Ag2HgGeS2Te2 (Ama2)

This crystal was modelled from Ag2HgGeS2Te2 (Fmm2) by rearranging the Ag and Hg atoms into a pattern of space group Ama2.

VASP relaxed the cell in r2SCAN, with PBE PAW potentials (S, Ge_d, Ag, Te, Hg), a 500 eV cutoff, Gaussian smearing of 0.1 eV. That geometry also served for the hybrid HSE06 (VASP). A copy was also relaxed with PBEsol (VASP).

Computing times, on virtual CPUs of a shared Intel Xeon server
Method | k-points | One run
r2SCAN (VASP) | 5×5×4 | 3.4 min on 12 CPUs
PBEsol (VASP) | 5×5×4 | 3.3 min on 6 CPUs
HSE06 (VASP) | 3×3×2 | 13 min on 16 CPUs
One run is the wall time to compute the 16-atom cell from scratch, at fixed geometry with those k-points, plus any analysis of its bands, orbitals and charges, which differs between methods.

A machine-learned potential finds that this structure, once disturbed, distorts and gains at least 8 meV per atom. Spin-orbit coupling is left out of the properties listed below, though the crystal holds Hg and Te. The formation energy's elemental references include the S8 molecule.

Property | Method and value
Band gap (eV) | r2SCAN gives 0.00, HSE06 gives 0.26, PBEsol gives 0.00
Formation energy (eV/atom) | r2SCAN gives −0.173, PBEsol gives −0.106
Volume per atom (Å³) | r2SCAN gives 27.55, PBEsol gives 26.62

It has no band gap in r2SCAN.

At 0 K, the machine-learned potential PET-OMat-S finds a vibration that is very soft or unstable. In r2SCAN another ordering, of space group C2, lies 14 meV/atom lower.

data_Ag2HgGeS2Te2
_symmetry_space_group_name_H-M 'Ama2'
_symmetry_Int_Tables_number 40
_cell_length_a 8.636
_cell_length_b 8.778
_cell_length_c 11.628
_cell_angle_alpha 90
_cell_angle_beta 90
_cell_angle_gamma 90
loop_
_atom_site_label
_atom_site_fract_x
_atom_site_fract_y
_atom_site_fract_z
S1 0.0322 0.2497 0.3622
Ge1 0.25 0.2335 0.4708
Ag1 0 0 0.753
Hg1 0 0 0.2471
Te1 0.25 0.0046 0.6052
Te2 0.75 0.011 0.089
Ag2 0.75 0.2428 0.4608